Relaxed structures: BaTiO3

In strained BaTiO3, one O atom in 18 (6-fold site) was replaced by H, N or Cl. All runs used one cell of 30 atoms, in which the atoms and the lattice normal to the strained plane relaxed.

H substituting for O (6-fold site) in BaTiO3 (Cmm2), under +2.4% of biaxial strain in the (110) plane, 1 in 18, spin-polarized, relaxed in PBE:
30
Lattice="-4.3038 -5.7709 -0.0418 4.3038 -5.7709 -0.0418 0 -2.8246 8.3674" pbc="T T T"
Ba 1.75 -8.675 -0.057
O -2.253 -5.754 -0.023
O 1.974 -5.767 -0.032
O -0.283 -10.089 1.325
O -0.231 -7.162 1.351
H -0.234 -4.318 1.367
O -0.231 -1.475 1.382
Ti -0.507 -8.654 2.743
O 2.05 -8.653 2.715
O -2.33 -8.64 2.724
Ba -2.554 -5.732 2.749
Ba 1.722 -5.75 2.762
Ti -0.454 -2.745 2.871
O -0.253 -10.066 4.119
O 4.032 -7.173 4.145
O -0.229 -4.304 4.106
O -0.271 -7.192 4.162
Ti -0.491 -11.501 5.509
Ba -2.581 -8.618 5.535
Ba 1.723 -8.614 5.523
O -2.297 -5.73 5.55
Ti -0.486 -5.73 5.55
O 2.007 -5.73 5.55
O -0.253 -12.936 6.898
O -0.271 -10.058 6.914
O -0.271 -4.269 6.939
O -0.229 -7.157 6.995
Ti -0.454 -8.716 8.23
Ti 3.796 -8.578 8.316
Ba 1.722 -5.71 8.338

N substituting for O (6-fold site) in BaTiO3 (Cmm2), under +2.4% of biaxial strain in the (110) plane, 1 in 18, spin-polarized, relaxed in PBE:
30
Lattice="-4.3038 -5.771 -0.0154 4.3038 -5.771 -0.0154 0 -2.8631 8.3636" pbc="T T T"
Ba 1.719 -8.65 -0.023
Ti -0.535 -5.797 -0.011
Ba 1.761 -2.899 0.004
O -0.237 -10.096 1.368
O -0.254 -7.166 1.373
N -0.291 -4.325 1.384
O -0.254 -1.483 1.394
Ti -0.448 -8.658 2.797
O -2.235 -8.629 2.784
O 1.955 -8.594 2.797
Ba -2.585 -5.77 2.775
Ba 1.761 -5.75 2.763
Ti -0.535 -2.852 2.778
O -0.268 -4.319 4.126
O -0.242 -10.073 4.157
O -0.24 -7.192 4.199
O 4.061 -7.169 4.187
Ba -2.58 -8.641 5.539
Ti -0.492 -11.527 5.55
Ba 1.724 -8.642 5.576
O -2.278 -5.756 5.565
Ti -0.486 -5.756 5.565
O 2.013 -5.756 5.565
O -0.242 -12.981 6.943
O -0.243 -10.114 6.928
O -0.24 -4.32 6.932
O -0.268 -7.193 7.005
O -2.349 -8.689 8.319
O 2.069 -8.654 8.332
Ti 3.856 -8.625 8.318

Cl substituting for O (6-fold site) in BaTiO3 (Cmm2), under +2.4% of biaxial strain in the (110) plane, 1 in 18, spin-polarized, relaxed in PBE:
30
Lattice="-4.3038 -5.771 -0.145 4.3038 -5.771 -0.145 0 -2.6745 8.5024" pbc="T T T"
O -0.225 -7.239 1.145
O -0.283 -10.064 1.175
Cl -0.296 -4.293 1.32
O -0.225 -1.347 1.496
O -2.306 -8.526 2.663
Ti -0.498 -8.523 2.653
O 2.023 -8.472 2.745
Ba -2.641 -5.664 2.738
Ba 1.861 -5.683 2.774
Ti -0.488 -2.588 3.018
O -0.245 -9.965 4.033
O -0.288 -7.042 4.048
O 4.042 -7.03 4.169
O -0.228 -4.12 4.259
Ti -0.483 -11.401 5.427
Ba -2.583 -8.512 5.495
Ba 1.72 -8.52 5.503
O -2.301 -5.63 5.572
Ti -0.492 -5.63 5.572
O 2.015 -5.63 5.572
O -0.245 -12.838 6.82
O -0.261 -10.001 6.829
O -0.228 -7.141 6.884
O -0.288 -4.219 7.095
Ti -0.488 -8.673 8.126
Ba 1.663 -11.368 8.261
O -2.28 -8.56 8.254
O 1.998 -8.506 8.335
Ti 3.806 -8.508 8.345
Ba 1.861 -5.577 8.369
